Relaxed structures: Mo3B

In Mo3B, one B atom in 6 was replaced by C, N or O. All runs used one cell of 24 atoms, in which the atoms and the lattice relaxed.

C substituting for B in Mo3B (Cmcm), 1 in 6, relaxed in PBE:
{"group": "Amm2", "cell": {"a": 7.32, "b": 9.376, "c": 9.227}, "sites": [["B", "2a", 0, 0, 0.076], ["B", "4d", 0, 0.1663, 0.5796], ["B", "4e", 0.5, 0.1667, 0.0904], ["C", "2b", 0.5, 0, 0.5789], ["Mo", "2a", 0, 0, 0.7754], ["Mo", "2b", 0.5, 0, 0.9017], ["Mo", "4c", 0.1923, 0, 0.4764], ["Mo", "4c", 0.3055, 0, 0.1889], ["Mo", "4d", 0, 0.167, 0.2732], ["Mo", "4e", 0.5, 0.1663, 0.3951], ["Mo", "8f", 0.1943, 0.1681, 0.9776], ["Mo", "8f", 0.3117, 0.1619, 0.6876]]}

N substituting for B in Mo3B (Cmcm), 1 in 6, relaxed in PBE:
{"group": "Amm2", "cell": {"a": 7.348, "b": 9.327, "c": 9.227}, "sites": [["B", "2a", 0, 0, 0.0729], ["B", "4d", 0, 0.1667, 0.5808], ["B", "4e", 0.5, 0.1677, 0.0926], ["Mo", "2a", 0, 0, 0.7763], ["Mo", "2b", 0.5, 0, 0.9081], ["Mo", "4c", 0.1874, 0, 0.4742], ["Mo", "4c", 0.3047, 0, 0.1897], ["Mo", "4d", 0, 0.1675, 0.2703], ["Mo", "4e", 0.5, 0.1672, 0.3962], ["Mo", "8f", 0.1949, 0.1689, 0.9766], ["Mo", "8f", 0.3135, 0.1588, 0.6878], ["N", "2b", 0.5, 0, 0.5773]]}

O substituting for B in Mo3B (Cmcm), 1 in 6, relaxed in PBE:
{"group": "Amm2", "cell": {"a": 7.3, "b": 9.331, "c": 9.434}, "sites": [["B", "2a", 0, 0, 0.0748], ["B", "4d", 0, 0.1673, 0.5825], ["B", "4e", 0.5, 0.1729, 0.0863], ["Mo", "2a", 0, 0, 0.7682], ["Mo", "2b", 0.5, 0, 0.9148], ["Mo", "4c", 0.1837, 0, 0.4676], ["Mo", "4c", 0.3055, 0, 0.1851], ["Mo", "4d", 0, 0.1689, 0.2631], ["Mo", "4e", 0.5, 0.1685, 0.3807], ["Mo", "8f", 0.1911, 0.1677, 0.973], ["Mo", "8f", 0.3058, 0.1626, 0.679], ["O", "2b", 0.5, 0, 0.7035]]}
